Relaxed structures: CsRb2LaF6

Films of CsRb2LaF6 with (010) faces were cut to different thicknesses. Each has the bulk's composition, and bare surfaces. Indices refer to the conventional cell of the ordered crystal (C2/m). The in-plane lattice was held at the bulk's, and all atoms relaxed.

CsRb2LaF6 (C2/m), relaxed in PBEsol:
{"group": "C2/m", "cell": {"a": 11.912, "b": 6.99, "c": 6.91, "beta": 123.96}, "sites": [["Cs", "2a", 0, 0, 0], ["F", "4i", 0.2075, 0.5, 0.8553], ["F", "8j", 0.0842, 0.2715, 0.3699], ["La", "2d", 0, 0.5, 0.5], ["Rb", "4i", 0.2477, 0, 0.7104]]}

CsRb2LaF6 (C2/m), relaxed in r2SCAN:
{"group": "C2/m", "cell": {"a": 11.938, "b": 6.987, "c": 6.996, "beta": 123.77}, "sites": [["Cs", "2a", 0, 0, 0], ["F", "4i", 0.207, 0.5, 0.8542], ["F", "8j", 0.0853, 0.2704, 0.3717], ["La", "2d", 0, 0.5, 0.5], ["Rb", "4i", 0.2473, 0, 0.7128]]}

The (010) surface of CsRb2LaF6 (C2/m), 7.0 Å film, relaxed in HSE06:
20
Lattice="10.0621 0.0109 0 -0.1752 6.9764 0 0 0 19.6902" pbc="T T F"
F 9.781 1.616 7.325
F 0.106 5.371 7.325
Cs 4.943 3.494 7.61
Rb 2.041 0.075 8.447
Rb 7.846 6.912 8.447
F 2.205 2.885 8.554
La -0.088 3.488 8.56
F 7.682 4.102 8.554
F 5.666 1.412 9.338
F 4.221 5.575 9.338
F 9.339 2.092 10.352
F 0.548 4.895 10.352
La 5.031 0.005 11.13
F 2.739 0.608 11.137
F 7.148 6.379 11.137
Rb 2.903 3.419 11.243
Rb 6.984 3.569 11.243
Cs 0 0 12.08
F 5.225 1.889 12.366
F 4.662 5.099 12.366

The (010) surface of CsRb2LaF6 (C2/m), 7.0 Å film, relaxed in PBEsol:
20
Lattice="9.8837 0 0 -0.1793 6.9076 0 0 0 19.6902" pbc="T T F"
F 9.625 1.575 7.335
F 0.079 5.333 7.335
Cs 4.852 3.454 7.633
Rb 1.997 0.073 8.478
Rb 7.707 6.834 8.478
F 2.19 2.851 8.567
La -0.09 3.454 8.561
F 7.515 4.056 8.567
F 5.571 1.408 9.353
F 4.133 5.499 9.353
F 9.165 2.046 10.337
F 0.54 4.862 10.337
La 4.942 0 11.129
F 2.662 0.602 11.123
F 7.042 6.305 11.123
Rb 2.855 3.38 11.212
Rb 6.849 3.527 11.212
Cs 0 0 12.057
F 5.111 1.879 12.356
F 4.593 5.029 12.356

The (010) surface of CsRb2LaF6 (C2/m), 7.0 Å film, relaxed in r2SCAN:
20
Lattice="9.9291 -0.0511 0 -0.2158 6.9926 0 0 0 19.6902" pbc="T T F"
F 9.665 1.544 7.312
F 0.048 5.397 7.312
Cs 4.857 3.471 7.602
Rb 1.999 0.072 8.48
La -0.108 3.496 8.54
Rb 7.715 6.87 8.48
F 2.182 2.876 8.563
F 7.531 4.066 8.563
F 5.591 1.401 9.367
F 4.122 5.541 9.367
F 9.195 2.019 10.323
F 0.519 4.923 10.323
La 4.965 -0.026 11.15
F 2.674 0.595 11.127
F 7.039 6.347 11.127
Rb 2.858 3.399 11.211
Rb 6.855 3.543 11.211
Cs 0 0 12.088
F 5.12 1.876 12.378
F 4.593 5.066 12.378

The (010) surface of CsRb2LaF6 (C2/m), 10.5 Å film, relaxed in HSE06:
30
Lattice="10.0621 0.0109 0 -0.1752 6.9764 0 0 0 23.1853" pbc="T T F"
F 9.081 1.795 6.798
F 0.806 5.192 6.798
La -0.088 3.488 7.982
Cs 4.943 3.494 8.073
F 2.092 2.593 8.296
F 7.794 4.395 8.296
Rb 7.841 0.122 8.433
Rb 2.046 6.865 8.433
F 9.379 2.055 9.779
F 0.508 4.933 9.779
F 5.778 1.473 9.928
F 4.109 5.514 9.928
Cs 0 0 11.593
La 5.031 0.005 11.593
F 2.893 0.908 11.593
Rb 7.719 3.376 11.593
Rb 2.168 3.612 11.593
F 6.994 6.08 11.593
F 5.778 1.473 13.257
F 4.109 5.514 13.257
F 9.379 2.055 13.407
F 0.508 4.933 13.407
Rb 7.841 0.122 14.752
Rb 2.046 6.865 14.752
F 2.092 2.593 14.89
F 7.794 4.395 14.89
Cs 4.943 3.494 15.112
La -0.088 3.488 15.204
F 9.081 1.795 16.387
F 0.806 5.192 16.387

The (010) surface of CsRb2LaF6 (C2/m), 10.5 Å film, relaxed in PBEsol:
30
Lattice="9.8837 0 0 -0.1793 6.9076 0 0 0 23.1853" pbc="T T F"
F 8.92 1.738 6.857
F 0.784 5.17 6.857
La -0.09 3.454 8.016
Cs 4.852 3.454 8.121
F 2.08 2.585 8.366
F 7.625 4.322 8.366
Rb 7.718 0.096 8.508
Rb 1.986 6.812 8.508
F 9.232 2.018 9.812
F 0.473 4.889 9.812
F 5.69 1.461 9.943
F 4.014 5.447 9.943
Cs 0 0 11.593
La 4.942 0 11.593
F 2.813 0.891 11.593
Rb 7.595 3.34 11.593
Rb 2.11 3.568 11.593
F 6.891 6.016 11.593
F 5.69 1.461 13.243
F 4.014 5.447 13.243
F 9.232 2.018 13.374
F 0.473 4.889 13.374
Rb 7.718 0.096 14.677
Rb 1.986 6.812 14.677
F 2.08 2.585 14.82
F 7.625 4.322 14.82
Cs 4.852 3.454 15.064
La -0.09 3.454 15.169
F 8.92 1.738 16.329
F 0.784 5.17 16.329

The (010) surface of CsRb2LaF6 (C2/m), 10.5 Å film, relaxed in r2SCAN:
30
Lattice="9.9291 -0.0511 0 -0.2158 6.9926 0 0 0 23.1853" pbc="T T F"
F 8.936 1.708 6.858
F 0.777 5.233 6.858
La -0.108 3.496 8.015
Cs 4.857 3.471 8.097
F 2.066 2.623 8.417
F 7.647 4.319 8.417
Rb 7.753 0.034 8.539
Rb 1.96 6.907 8.539
F 9.273 2.001 9.819
F 0.44 4.94 9.819
F 5.718 1.443 9.933
F 3.995 5.498 9.933
Cs 0 0 11.593
La 4.965 -0.026 11.593
F 2.823 0.875 11.593
Rb 7.627 3.367 11.593
Rb 2.087 3.575 11.593
F 6.891 6.066 11.593
F 5.718 1.443 13.253
F 3.995 5.498 13.253
F 9.273 2.001 13.367
F 0.44 4.94 13.367
Rb 7.753 0.034 14.646
Rb 1.96 6.907 14.646
F 2.066 2.623 14.768
F 7.647 4.319 14.768
Cs 4.857 3.471 15.088
La -0.108 3.496 15.17
F 8.936 1.708 16.328
F 0.777 5.233 16.328

The (010) surface of CsRb2LaF6 (C2/m), 14.0 Å film, relaxed in HSE06:
40
Lattice="10.0621 0.0109 0 -0.1752 6.9764 0 0 0 26.6803" pbc="T T F"
F 9.541 1.615 6.977
F 0.346 5.372 6.977
Cs 4.943 3.494 7.929
La -0.088 3.488 8.118
F 2.166 2.898 8.405
F 7.721 4.089 8.405
Rb 1.904 0.132 8.544
Rb 7.983 6.856 8.544
F 5.934 1.418 9.677
F 3.953 5.57 9.677
F 9.684 1.954 9.939
F 0.203 5.034 9.939
La 5.031 0.005 11.317
F 2.959 1.079 11.278
Rb 7.651 3.235 11.32
Rb 2.236 3.752 11.32
F 6.928 5.908 11.278
Cs 0 0 12.057
F 5.921 1.443 12.902
F 3.966 5.544 12.902
F 9.084 2.062 13.778
F 0.803 4.926 13.778
Cs 4.943 3.494 14.624
Rb 7.355 0.27 15.36
F 1.985 2.415 15.402
La -0.088 3.488 15.363
F 7.902 4.573 15.402
Rb 2.532 6.718 15.36
F 5.322 1.551 16.741
F 4.565 5.437 16.741
F 9.071 2.087 17.003
F 0.816 4.9 17.003
Rb 3.039 3.362 18.136
Rb 6.848 3.625 18.136
F 2.777 0.596 18.276
F 7.109 6.391 18.276
La 5.031 0.005 18.562
Cs 0 0 18.751
F 5.465 1.889 19.703
F 4.422 5.098 19.703

The (010) surface of CsRb2LaF6 (C2/m), 14.0 Å film, relaxed in PBEsol:
40
Lattice="9.8837 0 0 -0.1793 6.9076 0 0 0 26.6803" pbc="T T F"
F 9.394 1.563 7.064
F 0.311 5.345 7.064
Cs 4.852 3.454 7.997
La -0.09 3.454 8.184
F 2.146 2.879 8.507
F 7.558 4.028 8.507
Rb 1.851 0.145 8.645
Rb 7.854 6.762 8.645
F 5.838 1.412 9.718
F 3.866 5.496 9.718
F 9.534 1.914 9.998
F 0.17 4.994 9.998
La 4.942 0 11.343
F 2.872 1.054 11.303
Rb 7.523 3.195 11.348
Rb 2.181 3.712 11.348
F 6.833 5.854 11.303
Cs 0 0 12.088
F 5.835 1.418 12.924
F 3.869 5.489 12.924
F 8.901 2.035 13.756
F 0.804 4.872 13.756
Cs 4.852 3.454 14.592
Rb 7.212 0.259 15.333
La -0.09 3.454 15.338
Rb 2.492 6.649 15.333
F 1.98 2.4 15.377
F 7.724 4.508 15.377
F 5.202 1.54 16.682
F 4.503 5.368 16.682
F 8.898 2.042 16.962
F 0.807 4.865 16.962
Rb 3.001 3.309 18.036
Rb 6.703 3.599 18.036
F 2.706 0.574 18.173
F 6.998 6.333 18.173
La 4.942 0 18.496
Cs 0 0 18.684
F 5.342 1.891 19.616
F 4.362 5.017 19.616

The (010) surface of CsRb2LaF6 (C2/m), 14.0 Å film, relaxed in r2SCAN:
40
Lattice="9.9291 -0.0511 0 -0.2158 6.9926 0 0 0 26.6803" pbc="T T F"
F 9.476 1.516 7.076
F 0.238 5.425 7.076
Cs 4.857 3.471 7.988
La -0.108 3.496 8.188
F 2.138 2.931 8.532
F 7.576 4.01 8.532
Rb 1.835 0.167 8.659
Rb 7.878 6.775 8.659
F 5.894 1.385 9.707
F 3.819 5.556 9.707
F 9.596 1.894 10.016
F 0.117 5.048 10.016
La 4.965 -0.026 11.33
F 2.894 1.07 11.305
F 6.819 5.872 11.305
Rb 7.569 3.201 11.369
Rb 2.145 3.741 11.369
Cs 0 0 12.125
F 5.882 1.378 12.933
F 3.831 5.564 12.933
F 8.903 2.042 13.747
F 0.81 4.9 13.747
Cs 4.857 3.471 14.555
Rb 7.217 0.219 15.312
La -0.108 3.496 15.35
Rb 2.496 6.722 15.312
F 1.963 2.401 15.375
F 7.751 4.54 15.375
F 5.19 1.526 16.665
F 4.523 5.416 16.665
F 8.892 2.034 16.974
F 0.821 4.907 16.974
Rb 3.022 3.304 18.021
Rb 6.692 3.638 18.021
F 2.719 0.539 18.148
F 6.994 6.402 18.148
La 4.965 -0.026 18.493
Cs 0 0 18.693
F 5.31 1.904 19.604
F 4.403 5.038 19.604
